Monoclinic Ta2SbNbN4O4 from first principles

Ta2SbNbN4O4 was built from Ta3NbN4O4 (Cm; itself made from TaNO by substitution) by replacing 33.3% of the Ta by Sb in an ordered pattern.

Structure relaxed by r2SCAN in the program VASP. Also run on that structure: the hybrid HSE06@PBE (GPAW). Relaxed separately: PBEsol (VASP).

Computing times, on virtual CPUs of a shared Intel Xeon server
Method | k-points | One run
r2SCAN (VASP) | 7×7×4 | not given
r2SCAN (GPAW) | 7×7×4 | 20 min on 8 CPUs
PBEsol (VASP) | 7×7×4 | not given
mBJ (VASP) | 7×7×4 | not given
HSE06@PBE (GPAW) | 4×4×2 | 9 min on 4 CPUs
One run is the wall time to compute the 12-atom cell from scratch, at fixed geometry with those k-points, plus any analysis of its bands, orbitals and charges, which differs between methods.

Band gap (eV): r2SCAN gives 2.56, HSE06@PBE gives 3.44, PBEsol gives 2.11
Formation energy (eV/atom): r2SCAN gives −1.687, PBEsol gives −1.553
Volume per atom (Å³): r2SCAN gives 13.58, PBEsol gives 13.55
Harmonic-mean electron mass (m_e): r2SCAN gives 1.018, PBEsol gives 0.987

In r2SCAN the gap is indirect; the valence edge is mainly N p.

At 0 K, the machine-learned potential SevenNet-0 finds no imaginary vibration at the zone centre. Its r2SCAN energy of mixing from Ta3NbN4O4 and Sb3NbN4O4 in the Cm structure is +6 meV/atom.

data_Ta2SbNbN4O4
_symmetry_space_group_name_H-M 'Cm'
_symmetry_Int_Tables_number 8
_cell_length_a 13.021
_cell_length_b 3.876
_cell_length_c 6.76
_cell_angle_alpha 90
_cell_angle_beta 107.17
_cell_angle_gamma 90
loop_
_atom_site_label
_atom_site_fract_x
_atom_site_fract_y
_atom_site_fract_z
N1 0.7575 0 0.1657
N2 0.2432 0 0.8558
N3 0.4432 0 0.1307
N4 0.5555 0 0.8668
O1 0.6359 0 0.506
O2 0.3697 0 0.4963
O3 0.8623 0 0.7828
O4 0.1394 0 0.2178
Nb1 0.6859 0 0.7898
Sb1 0.6023 0 0.1965
Ta1 0.3936 0 0.7898
Ta2 0.3116 0 0.2019